Relaxed structures: TaMoRu3Pt3

In TaMoRu3Pt3, one Pt atom in 9 was replaced by Co, Cu or Pd. All runs used one cell of 24 atoms, in which the atoms and the lattice relaxed.

TaMoRu3Pt3 (P-6m2), relaxed in HSE06:
{"group": "P-6m2", "cell": {"a": 5.524, "c": 4.39}, "sites": [["Mo", "1a", 0, 0, 0], ["Pt", "3j", 0.0053, 0.5027, 0], ["Ru", "3k", 0.1666, 0.3331, 0.5], ["Ta", "1f", "2/3", "1/3", 0.5]]}

Co substituting for Pt in TaMoRu3Pt3 (P-6m2), 1 in 9, relaxed in r2SCAN:
24
Lattice="2.7546 4.7711 4.4013 -5.5282 0.0112 4.401 2.7738 -4.7819 4.401" pbc="T T T"
Mo 2.766 -4.777 4.401
Co -1.34 -2.407 4.401
Pt 1.334 -2.402 4.396
Pt -2.753 0.009 4.397
Mo -0.032 -0.044 4.402
Pt 2.758 0.012 4.4
Pt 1.393 2.361 4.403
Ru 1.387 -3.983 6.595
Ru -1.377 -3.946 6.572
Ta -2.726 -1.609 6.572
Ru -0.018 -1.599 6.564
Ta 2.772 -1.6 6.602
Ru -4.151 0.797 6.594
Ru -1.384 0.799 6.602
Ru 1.375 0.816 6.639
Ru 4.143 0.791 6.608
Ru -2.766 3.197 6.61
Ta 0.031 3.166 6.632
Ru 2.729 3.166 6.632
Pt -1.348 -2.387 8.801
Pt 1.369 -2.395 8.803
Mo 0.022 0.05 8.801
Pt 2.747 0.046 8.807
Pt -1.384 2.38 8.806

Co substituting for Pt in TaMoRu3Pt3 (P-6m2), 1 in 9, relaxed in PBEsol:
24
Lattice="2.7414 4.7482 4.3839 -5.4988 0.0095 4.3837 2.7576 -4.7574 4.3837" pbc="T T T"
Ru 1.369 0.782 2.185
Mo 2.752 -4.754 4.384
Co -1.338 -2.393 4.384
Pt 1.324 -2.389 4.379
Pt -2.739 0.01 4.381
Mo -0.029 -0.042 4.385
Pt 2.745 0.014 4.382
Pt 1.388 2.351 4.385
Ru -1.368 -3.93 6.549
Ta -2.714 -1.601 6.545
Ru -0.016 -1.591 6.542
Ru 1.379 -3.963 6.57
Ta 2.755 -1.591 6.576
Ru -1.376 0.795 6.576
Ru 1.37 0.81 6.609
Ru 4.121 0.788 6.582
Ru -2.75 3.181 6.582
Ta 0.03 3.151 6.606
Ru 2.72 3.151 6.602
Pt -1.342 -2.377 8.766
Pt 1.36 -2.384 8.769
Mo 0.022 0.046 8.767
Pt 2.732 0.048 8.772
Pt -1.378 2.367 8.77

Co substituting for Pt in TaMoRu3Pt3 (P-6m2), 1 in 9, relaxed in HSE06:
24
Lattice="2.7407 4.7471 4.3735 -5.5095 0.0165 4.3731 2.7691 -4.7631 4.3731" pbc="T T T"
Mo 2.758 -4.757 4.373
Co -1.316 -2.405 4.373
Pt 1.341 -2.397 4.367
Pt -2.75 0.019 4.369
Mo -0.039 -0.047 4.375
Pt 2.749 0.01 4.372
Pt 1.382 2.343 4.376
Ru -1.372 -3.924 6.524
Ta -2.714 -1.598 6.529
Ru -0.019 -1.589 6.518
Ru 1.387 -3.97 6.555
Ta 2.767 -1.597 6.56
Ru -4.138 0.797 6.551
Ru -1.379 0.797 6.56
Ru 1.366 0.811 6.602
Ru 4.132 0.785 6.565
Ta 0.027 3.15 6.591
Ru -2.759 3.186 6.569
Ru 2.713 3.15 6.595
Pt -1.337 -2.368 8.743
Pt 1.366 -2.385 8.748
Mo 0.022 0.058 8.744
Pt 2.746 0.038 8.753
Pt -1.391 2.373 8.751

Cu substituting for Pt in TaMoRu3Pt3 (P-6m2), 1 in 9, relaxed in r2SCAN:
24
Lattice="2.7599 4.7803 4.401 -5.5438 0.0131 4.4018 2.7832 -4.7945 4.4018" pbc="T T T"
Ru -1.393 0.795 2.197
Ru 1.378 0.791 2.193
Cu -1.328 -2.421 4.402
Pt 1.357 -2.416 4.4
Mo -5.543 0.012 4.402
Pt -2.761 0.011 4.405
Mo -0.016 -0.024 4.399
Pt -1.415 2.385 4.405
Pt 1.386 2.363 4.399
Ru -1.375 -3.963 6.598
Ta -2.754 -1.604 6.599
Ru -0.02 -1.595 6.588
Ta 2.769 -1.599 6.602
Ru -1.389 0.801 6.602
Ru 1.371 0.814 6.617
Ru 4.158 0.794 6.606
Ta 0.012 3.186 6.606
Ru 2.744 3.171 6.606
Pt -1.354 -2.383 8.806
Pt -2.773 0.032 8.799
Mo 0.012 0.025 8.806
Pt 2.77 0.032 8.804
Pt -1.391 2.384 8.799
Ru 0.004 -1.59 11.011

Cu substituting for Pt in TaMoRu3Pt3 (P-6m2), 1 in 9, relaxed in PBEsol:
24
Lattice="2.7463 4.7568 4.3846 -5.5136 0.0114 4.3853 2.7667 -4.7692 4.3853" pbc="T T T"
Ru -1.384 0.791 2.188
Ru 1.371 0.787 2.187
Cu -1.326 -2.406 4.385
Pt 1.347 -2.403 4.384
Mo -5.512 0.01 4.385
Pt -2.747 0.014 4.389
Mo -0.014 -0.024 4.382
Pt -1.406 2.371 4.389
Pt 1.381 2.353 4.383
Ru -1.367 -3.946 6.574
Ta -2.741 -1.596 6.573
Ru -0.018 -1.588 6.565
Ta 2.753 -1.59 6.578
Ru -1.38 0.796 6.578
Ru 1.365 0.808 6.59
Ru 4.136 0.79 6.582
Ta 0.011 3.171 6.582
Ru 2.733 3.156 6.582
Pt -1.348 -2.373 8.772
Pt -2.757 0.032 8.766
Mo 0.013 0.023 8.773
Pt 2.754 0.034 8.771
Pt -1.386 2.371 8.766
Ru 0.003 -1.581 10.968

Cu substituting for Pt in TaMoRu3Pt3 (P-6m2), 1 in 9, relaxed in HSE06:
24
Lattice="2.7462 4.7566 4.3751 -5.5251 0.0174 4.3767 2.7776 -4.7762 4.3767" pbc="T T T"
Ru -1.392 0.791 2.186
Ru 1.372 0.788 2.181
Mo 2.777 -4.776 4.377
Cu -1.322 -2.409 4.377
Pt 1.353 -2.411 4.375
Pt -2.757 0.016 4.383
Mo -0.016 -0.021 4.377
Pt 1.38 2.348 4.37
Pt -1.41 2.373 4.384
Ru -1.368 -3.948 6.572
Ta -2.738 -1.601 6.561
Ru -0.018 -1.587 6.56
Ta 2.758 -1.594 6.564
Ru -1.387 0.799 6.564
Ru 1.364 0.807 6.568
Ta 0.016 3.169 6.567
Ru 2.734 3.156 6.556
Pt -2.762 0.032 8.745
Pt -1.393 2.377 8.745
Pt -1.344 -2.371 8.759
Mo 0.009 0.022 8.752
Pt 2.763 0.031 8.753
Ru 0.002 -1.584 10.948
Ru -1.382 0.808 10.942

Pd substituting for Pt in TaMoRu3Pt3 (P-6m2), 1 in 9, relaxed in r2SCAN:
24
Lattice="2.772 4.8013 4.4145 -5.5464 0.0013 4.4145 2.7744 -4.8027 4.4145" pbc="T T T"
Ru -1.388 0.797 2.205
Ru 1.384 0.8 2.205
Pd -1.369 -2.41 4.415
Pt 1.361 -2.414 4.416
Mo -5.543 -0.001 4.415
Pt -2.769 0.021 4.418
Mo 0.006 -0.004 4.416
Pt -1.408 2.385 4.417
Pt 1.401 2.385 4.412
Ru -1.386 -4 6.629
Ta -2.775 -1.603 6.625
Ru -0.003 -1.6 6.626
Ta 2.768 -1.598 6.622
Ru -1.383 0.799 6.622
Ru 1.384 0.803 6.617
Ta 0.001 3.205 6.619
Ru 2.771 3.2 6.615
Pt -1.365 -2.406 8.831
Pt -2.77 0.026 8.827
Mo 0.007 -0.003 8.828
Pt 2.771 0.028 8.828
Pt -1.403 2.388 8.825
Ru -0.001 -1.599 11.038
Ru -1.384 0.803 11.038

Pd substituting for Pt in TaMoRu3Pt3 (P-6m2), 1 in 9, relaxed in PBEsol:
24
Lattice="2.7569 4.7751 4.3968 -5.5177 0.0022 4.3968 2.7608 -4.7773 4.3968" pbc="T T T"
Ru -1.379 0.793 2.196
Ru 1.377 0.795 2.197
Pd -1.362 -2.397 4.397
Pt 1.353 -2.401 4.398
Mo -5.515 0 4.397
Pt -2.756 0.023 4.4
Mo 0.005 -0.005 4.397
Pt -1.402 2.373 4.399
Pt 1.394 2.373 4.395
Ru -1.377 -3.978 6.601
Ta -2.76 -1.594 6.597
Ru -0.003 -1.592 6.599
Ta 2.754 -1.59 6.595
Ru -1.374 0.794 6.595
Ru 1.377 0.798 6.591
Ta 0 3.187 6.593
Ru 2.756 3.182 6.589
Pt -1.358 -2.394 8.795
Pt -2.756 0.027 8.791
Mo 0.006 -0.002 8.793
Pt 2.756 0.029 8.793
Pt -1.398 2.375 8.79
Ru 0 -1.59 10.994
Ru -1.376 0.798 10.994

Pd substituting for Pt in TaMoRu3Pt3 (P-6m2), 1 in 9, relaxed in HSE06:
24
Lattice="2.7595 4.7797 4.3888 -5.5224 0.0019 4.3888 2.7628 -4.7816 4.3888" pbc="T T T"
Ru -1.383 0.794 2.193
Ru 1.38 0.798 2.192
Pd -1.362 -2.4 4.389
Pt 1.354 -2.406 4.39
Mo -5.518 -0.001 4.389
Pt -2.76 0.024 4.393
Mo 0.007 -0.005 4.391
Pt -1.403 2.374 4.392
Pt 1.395 2.374 4.386
Ru -1.378 -3.981 6.592
Ta -2.763 -1.597 6.585
Ru -0.003 -1.595 6.589
Ta 2.754 -1.59 6.583
Ru -1.379 0.796 6.583
Ru 1.379 0.8 6.577
Ru -2.764 3.188 6.585
Ta 0.002 3.191 6.581
Ru 2.759 3.184 6.574
Pt -1.358 -2.395 8.78
Pt -2.757 0.028 8.775
Mo 0.008 -0.004 8.775
Pt 2.76 0.03 8.777
Pt -1.4 2.378 8.773
Ru -1.379 0.801 10.973
